Relaxed structures: In2SiSTe2

In In2SiSTe2, every In atom was replaced by Na, Cu, Au or Tl. Each began in the structure of In2SiSTe2, and the atoms and the lattice relaxed within its symmetry.

Au2SiSTe2 (Fmm2), held on the lattice of In2SiSTe2, relaxed in PBEsol (VASP):
{"group": "Fmm2", "cell": {"a": 5.759, "b": 5.778, "c": 19.726}, "sites": [["Au", "4a", 0, 0, 0.3367], ["Au", "4a", 0, 0, 0.6901], ["S", "4a", 0, 0, 0.8442], ["Si", "4a", 0, 0, 0.9528], ["Te", "4a", 0, 0, 0.2017], ["Te", "4a", 0, 0, 0.4745]]}
